Relaxed structures: LaNi9In2

Films of LaNi9In2 with (100) faces were cut to different thicknesses. Each has the bulk's composition, and bare surfaces. The in-plane lattice was held at the bulk's, and all atoms relaxed.

LaNi9In2 (P4/mbm), spin-polarized, relaxed in r2SCAN:
{"group": "P4/mbm", "cell": {"a": 8.239, "c": 4.869}, "sites": [["In", "4g", 0.1233, 0.3767, 0], ["La", "2a", 0, 0, 0], ["Ni", "2c", 0, 0.5, 0.5], ["Ni", "8j", 0.0673, 0.2107, 0.5], ["Ni", "8k", 0.1757, 0.6757, 0.2541]]}

LaNi9In2 (P4/mbm), spin-polarized, relaxed in PBEsol:
{"group": "P4/mbm", "cell": {"a": 8.199, "c": 4.809}, "sites": [["In", "4g", 0.1235, 0.3765, 0], ["La", "2a", 0, 0, 0], ["Ni", "2c", 0, 0.5, 0.5], ["Ni", "8j", 0.0661, 0.2098, 0.5], ["Ni", "8k", 0.1761, 0.6761, 0.2503]]}

LaNi9In2 (P4/mbm), spin-polarized, relaxed in r2SCAN+rVV10:
{"group": "P4/mbm", "cell": {"a": 8.205, "c": 4.847}, "sites": [["In", "4g", 0.1233, 0.3767, 0], ["La", "2a", 0, 0, 0], ["Ni", "2c", 0, 0.5, 0.5], ["Ni", "8j", 0.0671, 0.2104, 0.5], ["Ni", "8k", 0.1757, 0.6757, 0.2536]]}

The (100) surface of LaNi9In2 (P4/mbm), 4.1 Å film, spin-polarized, relaxed in r2SCAN:
12
Lattice="8.2391 0 0 0 4.8689 0 0 0 16.4413" pbc="T T F"
In 3.223 0 6.946
Ni 5.718 1.187 7.054
Ni 7.759 2.434 7.065
Ni 5.718 3.682 7.054
Ni 1.879 2.434 7.47
La 0 0 8.221
Ni 4.12 2.434 8.221
Ni 6.36 2.434 8.971
Ni 2.521 1.187 9.387
Ni 0.48 2.434 9.376
Ni 2.521 3.682 9.387
In 5.016 0 9.495

The (100) surface of LaNi9In2 (P4/mbm), 4.1 Å film, spin-polarized, relaxed in PBEsol:
12
Lattice="8.1991 0 0 0 4.8088 0 0 0 16.4413" pbc="T T F"
In 3.204 0 6.95
Ni 5.694 1.169 7.067
Ni 7.726 2.404 7.094
Ni 5.694 3.64 7.067
Ni 1.876 2.404 7.439
La 0 0 8.221
Ni 4.1 2.404 8.221
Ni 6.323 2.404 9.002
Ni 0.473 2.404 9.348
Ni 2.506 1.169 9.375
Ni 2.506 3.64 9.375
In 4.995 0 9.491

The (100) surface of LaNi9In2 (P4/mbm), 4.1 Å film, spin-polarized, relaxed in r2SCAN+rVV10:
12
Lattice="8.205 0 0 0 4.847 0 0 0 16.4413" pbc="T T F"
In 3.206 0 6.949
Ni 5.693 1.181 7.05
Ni 5.693 3.666 7.05
Ni 7.729 2.424 7.061
Ni 1.871 2.424 7.472
La 0 0 8.221
Ni 4.103 2.424 8.221
Ni 6.334 2.424 8.969
Ni 2.512 1.181 9.391
Ni 0.476 2.424 9.38
Ni 2.512 3.666 9.391
In 4.999 0 9.492

The (100) surface of LaNi9In2 (P4/mbm), 8.2 Å film, spin-polarized, relaxed in r2SCAN:
24
Lattice="8.2391 0 0 0 4.8689 0 0 0 20.541" pbc="T T F"
Ni 5.665 1.201 6.918
Ni 7.737 2.434 6.919
Ni 5.665 3.668 6.918
In 3.154 0 6.984
Ni 1.731 2.434 7.752
La 8.232 0 8.143
Ni 4.063 2.434 8.142
Ni 6.405 2.434 8.838
In 5.064 0 9.277
Ni 2.659 1.223 9.641
Ni 2.659 3.646 9.641
Ni 0.521 2.434 9.936
Ni 4.64 2.434 10.605
Ni 6.778 1.223 10.9
Ni 6.778 3.646 10.9
In 0.944 0 11.264
Ni 2.286 2.434 11.703
La 4.112 0 12.398
Ni 8.183 2.434 12.399
Ni 5.85 2.434 12.789
In 7.274 0 13.557
Ni 1.545 1.201 13.623
Ni 3.617 2.434 13.622
Ni 1.545 3.668 13.623

The (100) surface of LaNi9In2 (P4/mbm), 8.2 Å film, spin-polarized, relaxed in PBEsol:
24
Lattice="8.1991 0 0 0 4.8088 0 0 0 20.541" pbc="T T F"
Ni 5.641 1.177 6.936
Ni 7.704 2.404 6.943
Ni 5.641 3.632 6.936
In 3.136 0 7.005
Ni 1.725 2.404 7.753
La 8.178 0 8.141
Ni 4.046 2.404 8.143
Ni 6.37 2.404 8.866
In 5.048 0 9.289
Ni 2.649 1.197 9.628
Ni 2.649 3.612 9.628
Ni 0.507 2.404 9.921
Ni 4.607 2.404 10.62
Ni 6.748 1.197 10.913
Ni 6.748 3.612 10.913
In 0.949 0 11.252
Ni 2.27 2.404 11.675
La 4.079 0 12.4
Ni 8.146 2.404 12.398
Ni 5.825 2.404 12.788
In 7.236 0 13.536
Ni 1.541 1.177 13.605
Ni 3.605 2.404 13.598
Ni 1.541 3.632 13.605

The (100) surface of LaNi9In2 (P4/mbm), 8.2 Å film, spin-polarized, relaxed in r2SCAN+rVV10:
24
Lattice="8.205 0 0 0 4.847 0 0 0 20.541" pbc="T T F"
Ni 5.642 1.194 6.921
Ni 7.707 2.424 6.915
Ni 5.642 3.653 6.921
In 3.133 0 6.995
Ni 1.724 2.424 7.757
Ni 4.048 2.424 8.146
La 8.196 0 8.159
Ni 6.384 2.424 8.838
In 5.043 0 9.276
Ni 2.647 1.215 9.644
Ni 2.647 3.632 9.644
Ni 0.519 2.424 9.939
Ni 4.621 2.424 10.602
Ni 6.75 1.215 10.897
Ni 6.75 3.632 10.897
In 0.94 0 11.265
Ni 2.282 2.424 11.703
La 4.093 0 12.382
Ni 8.151 2.424 12.395
Ni 5.826 2.424 12.784
In 7.235 0 13.546
Ni 1.54 1.194 13.62
Ni 3.605 2.424 13.626
Ni 1.54 3.653 13.62

The (100) surface of LaNi9In2 (P4/mbm), 12.3 Å film, spin-polarized, relaxed in r2SCAN:
36
Lattice="8.2391 0 0 0 4.8689 0 0 0 24.6407" pbc="T T F"
Ni 5.715 1.202 6.898
Ni 7.787 2.434 6.896
Ni 5.715 3.667 6.898
In 3.187 0 6.971
Ni 1.78 2.434 7.732
La 0.039 0 8.142
Ni 4.106 2.434 8.128
Ni 6.457 2.434 8.82
In 5.111 0 9.241
Ni 2.701 1.232 9.652
Ni 2.701 3.637 9.652
Ni 0.576 2.434 9.916
Ni 4.678 2.434 10.569
Ni 6.797 1.226 10.891
Ni 6.797 3.643 10.891
In 1.007 0 11.279
Ni 2.377 2.434 11.777
La 4.12 0 12.32
Ni 0 2.434 12.32
Ni 5.862 2.434 12.863
In 7.232 0 13.362
Ni 1.442 1.226 13.75
Ni 1.442 3.643 13.75
Ni 3.561 2.434 14.071
Ni 7.663 2.434 14.725
Ni 5.538 1.232 14.989
Ni 5.538 3.637 14.989
In 3.128 0 15.4
Ni 1.782 2.434 15.82
La 8.2 0 16.499
Ni 4.133 2.434 16.513
Ni 6.459 2.434 16.909
In 5.052 0 17.669
Ni 2.525 1.202 17.742
Ni 0.452 2.434 17.745
Ni 2.525 3.667 17.742

The (100) surface of LaNi9In2 (P4/mbm), 12.3 Å film, spin-polarized, relaxed in PBEsol:
36
Lattice="8.1991 0 0 0 4.8088 0 0 0 24.6407" pbc="T T F"
Ni 5.677 1.18 6.926
Ni 7.748 2.404 6.929
Ni 5.677 3.629 6.926
In 3.164 0 7.001
Ni 1.767 2.404 7.761
La 0.017 0 8.149
Ni 4.081 2.404 8.143
Ni 6.421 2.404 8.855
In 5.089 0 9.256
Ni 2.684 1.203 9.656
Ni 2.684 3.606 9.656
Ni 0.553 2.404 9.921
Ni 4.644 2.404 10.59
Ni 6.757 1.197 10.908
Ni 6.757 3.612 10.908
In 1.002 0 11.272
Ni 2.377 2.404 11.771
La 4.1 0 12.32
Ni 0 2.404 12.32
Ni 5.822 2.404 12.869
In 7.198 0 13.368
Ni 1.442 1.197 13.732
Ni 1.442 3.612 13.732
Ni 3.555 2.404 14.051
Ni 7.646 2.404 14.72
Ni 5.515 1.203 14.985
Ni 5.515 3.606 14.985
In 3.11 0 15.384
Ni 1.778 2.404 15.786
La 8.182 0 16.492
Ni 4.118 2.404 16.498
Ni 6.432 2.404 16.88
In 5.035 0 17.639
Ni 2.522 1.18 17.715
Ni 0.451 2.404 17.711
Ni 2.522 3.629 17.715

The (100) surface of LaNi9In2 (P4/mbm), 12.3 Å film, spin-polarized, relaxed in r2SCAN+rVV10:
36
Lattice="8.205 0 0 0 4.847 0 0 0 24.6407" pbc="T T F"
Ni 5.69 1.195 6.909
Ni 7.756 2.424 6.899
Ni 5.69 3.652 6.909
In 3.163 0 6.991
Ni 1.77 2.424 7.744
Ni 4.089 2.424 8.14
La 0.035 0 8.167
Ni 6.433 2.424 8.828
In 5.087 0 9.25
Ni 2.688 1.224 9.66
Ni 2.688 3.623 9.66
Ni 0.572 2.424 9.926
Ni 4.657 2.424 10.576
Ni 6.768 1.219 10.894
Ni 6.768 3.628 10.894
In 1.005 0 11.286
Ni 2.371 2.424 11.78
La 4.103 0 12.32
Ni 0 2.424 12.32
Ni 5.834 2.424 12.861
In 7.2 0 13.354
Ni 1.437 1.219 13.747
Ni 1.437 3.628 13.747
Ni 3.548 2.424 14.064
Ni 7.633 2.424 14.715
Ni 5.517 1.224 14.981
Ni 5.517 3.623 14.981
In 3.118 0 15.391
Ni 1.772 2.424 15.812
La 8.17 0 16.474
Ni 4.116 2.424 16.501
Ni 6.435 2.424 16.897
In 5.042 0 17.65
Ni 2.515 1.195 17.731
Ni 0.449 2.424 17.742
Ni 2.515 3.652 17.731
